Crystal record: RuCrCoSi (F-43m)

This crystal was derived from RuFeCoSi (F-43m; itself made from Co2FeSi by substitution) by replacing Fe by Cr.

Structure relaxed by PBEsol in a DFT program. Relaxed separately: the machine-learned potential MACE-MPA-0.

Computing times, on virtual CPUs of a shared Intel Xeon (Granite Rapids) server
Method | k-points | One run
PBEsol | 12×12×12 | 88 s on 1 CPU
MACE-MPA-0 | n/a | under 1 s on 1 CPU
One run is the wall time to compute the 4-atom cell from scratch, at fixed geometry with those k-points, plus any analysis of its bands, orbitals and charges, which differs between methods.

The density of states is a broadened average over interpolated bands, and can be 20% or more from the value at the Fermi level itself. The Fermi velocity is from interpolated bands, which at times puts it 10 to 20% too low. Bulk RuCrCoSi was computed with parallel spins. At its relaxed geometry under PBEsol, one antiparallel start ends about 70 meV per magnetic atom higher, and no other order was tried.

data_RuCrCoSi
_symmetry_space_group_name_H-M 'F-43m'
_symmetry_Int_Tables_number 216
_cell_length_a 5.729
_cell_length_b 5.729
_cell_length_c 5.729
_cell_angle_alpha 90
_cell_angle_beta 90
_cell_angle_gamma 90
loop_
_atom_site_label
_atom_site_fract_x
_atom_site_fract_y
_atom_site_fract_z
Si1 0 0 0.5
Cr1 0 0 0
Co1 0.25 0.25 0.25
Ru1 0.25 0.25 0.75

Formation energy (eV/atom): PBEsol gives −0.326, MACE-MPA-0 gives −0.317
Spin moment per atom (μB): PBEsol gives 0.75
Volume per atom (Å³): PBEsol gives 11.75, MACE-MPA-0 gives 12.18
Bulk modulus (GPa): PBEsol gives 261, MACE-MPA-0 gives 219
Density of states at E_F (states/eV per atom): PBEsol gives 0.57
Shear modulus (GPa): PBEsol gives 79, MACE-MPA-0 gives 60
Debye temperature from elasticity (K): PBEsol gives 451, MACE-MPA-0 gives 396
Highest phonon at Γ (cm⁻¹): PBEsol gives 306, MACE-MPA-0 gives 277
Mean Fermi velocity (10⁵ m/s): PBEsol gives 2.0

It has no band gap in PBEsol, and the states at the Fermi level are mainly Cr d and Ru d.

At 0 K, PBEsol finds no imaginary vibration at the zone centre.